Relaxed structures: RuIr

Films of RuIr with (001) faces were cut to different thicknesses. Each has the bulk's composition, and bare surfaces. Indices refer to the conventional cell of the ordered crystal (Pmmn). On the hexagonal axes of the simpler crystal in which Ru and Ir aren't told apart, (001) is of the type {10-10}. The in-plane lattice was held at the bulk's, and all atoms relaxed.

RuIr (Pmmn), relaxed in PBE (VASP):
{"group": "Pmmn", "origin": 2, "cell": {"a": 2.74, "b": 4.348, "c": 4.747}, "sites": [["Ir", "2a", 0.25, 0.25, 0.9146], ["Ru", "2b", 0.25, 0.75, 0.5819]]}

The (001) surface of RuIr (Pmmn), 4.7 Å film, relaxed in PBE (VASP):
4
Lattice="2.7399 0 0 0 4.3482 0 0 0 16.9371" pbc="T T F"
Ir 0 0 6.648
Ru 0 2.174 8.056
Ru 1.37 0 8.881
Ir 1.37 2.174 10.289

The (001) surface of RuIr (Pmmn), 9.5 Å film, relaxed in PBE (VASP):
8
Lattice="2.7399 0 0 0 4.3482 0 0 0 21.6848" pbc="T T F"
Ir 0 0 6.63
Ru 0 2.174 8.073
Ru 1.37 0 8.88
Ir 1.37 2.174 10.432
Ir 0 0 11.253
Ru 0 2.174 12.805
Ru 1.37 0 13.611
Ir 1.37 2.174 15.054

The (001) surface of RuIr (Pmmn), 14.2 Å film, relaxed in PBE (VASP):
12
Lattice="2.7399 0 0 0 4.3482 0 0 0 26.4325" pbc="T T F"
Ir 0 0 6.63
Ru 0 2.174 8.085
Ru 1.37 0 8.873
Ir 1.37 2.174 10.431
Ir 0 0 11.245
Ru 0 2.174 12.815
Ru 1.37 0 13.617
Ir 1.37 2.174 15.188
Ir 0 0 16.002
Ru 0 2.174 17.559
Ru 1.37 0 18.348
Ir 1.37 2.174 19.803

The (001) surface of RuIr (Pmmn), 19.0 Å film, relaxed in PBE (VASP):
16
Lattice="2.7399 0 0 0 4.3482 0 0 0 31.1802" pbc="T T F"
Ir 0 0 6.627
Ru 0 2.174 8.083
Ru 1.37 0 8.867
Ir 1.37 2.174 10.429
Ir 0 0 11.249
Ru 0 2.174 12.822
Ru 1.37 0 13.612
Ir 1.37 2.174 15.189
Ir 0 0 15.992
Ru 0 2.174 17.569
Ru 1.37 0 18.358
Ir 1.37 2.174 19.931
Ir 0 0 20.751
Ru 0 2.174 22.313
Ru 1.37 0 23.097
Ir 1.37 2.174 24.554
